Computed properties of In3Ga3N5As (P3m1)

The starting structure is that of GaN (P6_3mc), with 1/6 of the N replaced by As and 1/2 of the Ga replaced by In in one ordered arrangement.

VASP relaxed the cell in r2SCAN, with PBE PAW potentials (N, Ga_d, As, In_d), a 520 eV cutoff, Gaussian smearing of 0.1 eV. A copy was also relaxed with PBEsol (Quantum ESPRESSO) and the machine-learned potential SevenNet-0.

Computing times, on virtual CPUs of a shared Intel Xeon server
Method | k-points | One run
r2SCAN (VASP) | 10×10×2 | not given
PBEsol (Quantum ESPRESSO) | 10×10×2 | 5.6 min on 8 CPUs
HLE17 (VASP) | 10×10×2 | not given
MS2 (VASP) | 10×10×2 | not given
HSE06 (VASP) | 10×10×2 | not given
SevenNet-0 | n/a | under 1 s on 1 CPU
One run is the wall time to compute the 12-atom cell from scratch, at fixed geometry with those k-points, plus any analysis of its bands, orbitals and charges, which differs between methods. HSE06 (VASP) takes its exact exchange from every second k-point along each axis.

The crystal is trigonal (P3m1). Its primitive cell in POSCAR format:
In3Ga3N5As
1.0
3.49 0 0
-1.745 3.0224 0
0 0 17.3258
N Ga As In
5 3 1 3
Direct
0.6667 0.3333 0.3026
0.3333 0.6667 0.1327
0.6667 0.3333 0.6141
0.3333 0.6667 0.4458
0.6667 0.3333 0.9646
0.3333 0.6667 0.3338
0.3333 0.6667 0.6444
0.6667 0.3333 0.8537
0.3333 0.6667 0.7867
0.6667 0.3333 0.1764
0.6667 0.3333 0.4868
0.3333 0.6667 0.0085

In has 4 N at 2.14 to 2.20 Å.

At 0 K, SevenNet-0 finds no imaginary vibration in a supercell of 48 atoms.

Formation energy (eV/atom): r2SCAN gives −0.196, PBEsol gives −0.121, SevenNet-0 gives −0.032
Volume per atom (Å³): r2SCAN gives 15.23, PBEsol gives 15.13, SevenNet-0 gives 15.80
Bulk modulus (GPa): SevenNet-0 gives 85

It has no band gap in r2SCAN. It has none in HSE06 either.